Relaxed structures: ZrTiO4

In ZrTiO4, every Ti atom was replaced by Ge or Hf. Each began in the structure of ZrTiO4, and the atoms and the lattice relaxed within its symmetry.

ZrGeO4 (P21), relaxed in r2SCAN (VASP) (doubtful):
{"group": "P2_1", "cell": {"a": 4.988, "b": 4.824, "c": 5.321, "beta": 94.0}, "sites": [["Ge", "2a", 0.2446, 0.0009, 0.9377], ["O", "2a", 0.0621, 0.1929, 0.664], ["O", "2a", 0.0679, 0.2445, 0.1425], ["O", "2a", 0.4061, 0.8087, 0.6697], ["O", "2a", 0.4561, 0.7797, 0.1603], ["Zr", "2a", 0.2643, 0.4734, 0.4716]]}

ZrGeO4 (P21), relaxed in PBE (VASP):
{"group": "P2_1", "cell": {"a": 5.039, "b": 4.858, "c": 5.389, "beta": 94.02}, "sites": [["Ge", "2a", 0.2456, 0.0021, 0.9379], ["O", "2a", 0.0632, 0.1933, 0.6616], ["O", "2a", 0.07, 0.2479, 0.1423], ["O", "2a", 0.4073, 0.806, 0.6677], ["O", "2a", 0.4546, 0.7773, 0.1607], ["Zr", "2a", 0.264, 0.4733, 0.4688]]}

ZrHfO4 (P21), held on the lattice of ZrTiO4, relaxed in r2SCAN (VASP):
{"group": "P2_1", "cell": {"a": 4.983, "b": 5.07, "c": 5.158, "beta": 99.11}, "sites": [["Hf", "2a", 0.2781, 0.0414, 0.9588], ["O", "2a", 0.0833, 0.3643, 0.0638], ["O", "2a", 0.0915, 0.1287, 0.5666], ["O", "2a", 0.4416, 0.7626, 0.234], ["O", "2a", 0.4434, 0.7411, 0.7398], ["Zr", "2a", 0.2776, 0.4619, 0.4593]]}

ZrHfO4 (P21), held on the lattice of ZrTiO4, relaxed in PBE (VASP):
{"group": "P2_1", "cell": {"a": 5.03, "b": 5.091, "c": 5.215, "beta": 99.4}, "sites": [["Hf", "2a", 0.2783, 0.0422, 0.9581], ["O", "2a", 0.0796, 0.3568, 0.071], ["O", "2a", 0.086, 0.1376, 0.5732], ["O", "2a", 0.4418, 0.7617, 0.2329], ["O", "2a", 0.4431, 0.7414, 0.7376], ["Zr", "2a", 0.278, 0.4603, 0.4586]]}
